Relaxed structures: Sr2PtH6

Films of Sr2PtH6 with (110) faces were cut to different thicknesses. Each has the bulk's composition, and bare surfaces. Indices refer to the conventional cell of the ordered crystal (Cmce). On the tetragonal axes of the simpler crystal in which Sr and Pt aren't told apart, (110) is of the type {112}. The in-plane lattice was held at the bulk's, and all atoms relaxed.

The (110) surface of Sr2PtH6 (Cmce), 10.3 Å film, relaxed in HSE06 (VASP):
36
Lattice="5.6483 0 0 0 7.4304 0 0 0 22.9652" pbc="T T F"
H 4.282 5.714 6.644
H 5.639 3.819 6.913
Sr 2.81 3.554 7.07
H 1.517 1.688 7.545
H 4.118 1.722 7.556
Pt 5.566 5.3 7.635
H 5.575 6.83 8.252
Sr 2.845 7.288 8.331
H 1.222 4.953 8.578
H 4.08 4.714 9.135
Sr 0.011 2.345 9.307
H 2.849 2.74 9.611
H 1.442 0.557 10.186
H 4.244 0.565 10.182
Pt 2.886 4.27 10.239
H 2.875 5.801 10.848
Sr 0.027 6.14 10.931
H 1.671 3.85 11.31
H 4.495 3.656 11.655
Sr 2.851 1.367 12.035
H 0.051 1.706 12.117
Pt 0.062 3.236 12.726
H 1.419 6.941 12.784
H 4.266 6.949 12.779
H 0.025 4.766 13.354
Sr 2.835 5.162 13.658
H 1.256 2.793 13.83
H 4.047 2.553 14.387
Sr 0.021 0.219 14.634
H 2.751 0.676 14.714
Pt 2.742 2.206 15.33
H 1.294 5.784 15.409
H 4.341 5.818 15.42
Sr 5.634 3.952 15.895
H 2.815 3.687 16.052
H 1.458 1.792 16.322

The (110) surface of Sr2PtH6 (Cmce), 10.3 Å film, relaxed in PBEsol (GPAW):
36
Lattice="5.5295 0 0 0 7.348 0 0 0 22.9652" pbc="T T F"
H 4.269 5.657 6.68
H 5.521 3.716 7.048
Sr 2.732 3.518 7.093
H 1.458 1.66 7.574
H 4.029 1.689 7.579
Pt 5.463 5.208 7.76
H 5.501 6.766 8.325
Sr 2.765 7.181 8.346
H 1.22 4.824 8.775
H 4.033 4.683 9.115
Sr 0 2.312 9.348
H 2.784 2.68 9.612
H 1.407 0.544 10.199
H 4.137 0.543 10.187
Pt 2.81 4.22 10.248
H 2.798 5.758 10.871
Sr 0.017 6.066 10.952
H 1.584 3.779 11.355
H 4.349 3.644 11.61
Sr 2.782 1.357 12.013
H 0.033 1.665 12.094
Pt 0.045 3.203 12.717
H 1.373 6.881 12.778
H 4.172 6.879 12.767
H 0.019 4.743 13.354
Sr 2.765 5.111 13.617
H 1.268 2.74 13.85
H 3.985 2.599 14.19
Sr 0 0.242 14.619
H 2.736 0.657 14.64
Pt 2.698 2.215 15.205
H 1.265 5.734 15.386
H 4.223 5.763 15.391
H 2.756 3.707 15.917
Sr 5.497 3.905 15.872
H 1.504 1.766 16.286

The (110) surface of Sr2PtH6 (Cmce), 10.3 Å film, relaxed in r2SCAN (VASP):
36
Lattice="5.6274 0 0 0 7.4322 0 0 0 22.9652" pbc="T T F"
H 4.296 5.721 6.643
H 5.622 3.812 6.937
Sr 2.792 3.556 7.061
H 1.501 1.684 7.539
H 4.1 1.713 7.547
Pt 5.553 5.29 7.665
H 5.567 6.824 8.273
Sr 2.823 7.275 8.324
H 1.216 4.925 8.634
H 4.079 4.717 9.121
Sr 0.006 2.345 9.313
H 2.84 2.737 9.609
H 1.433 0.556 10.185
H 4.221 0.56 10.178
Pt 2.872 4.269 10.235
H 2.862 5.8 10.847
Sr 0.023 6.135 10.935
H 1.653 3.843 11.319
H 4.467 3.666 11.646
Sr 2.837 1.373 12.031
H 0.049 1.708 12.118
Pt 0.059 3.239 12.73
H 1.408 6.948 12.787
H 4.247 6.953 12.78
H 0.026 4.771 13.356
Sr 2.82 5.163 13.652
H 1.265 2.791 13.844
H 4.03 2.583 14.331
Sr 0.009 0.233 14.641
H 2.753 0.684 14.692
Pt 2.739 2.218 15.301
H 1.287 5.795 15.418
H 4.314 5.825 15.426
Sr 5.606 3.953 15.904
H 2.808 3.696 16.028
H 1.483 1.787 16.322
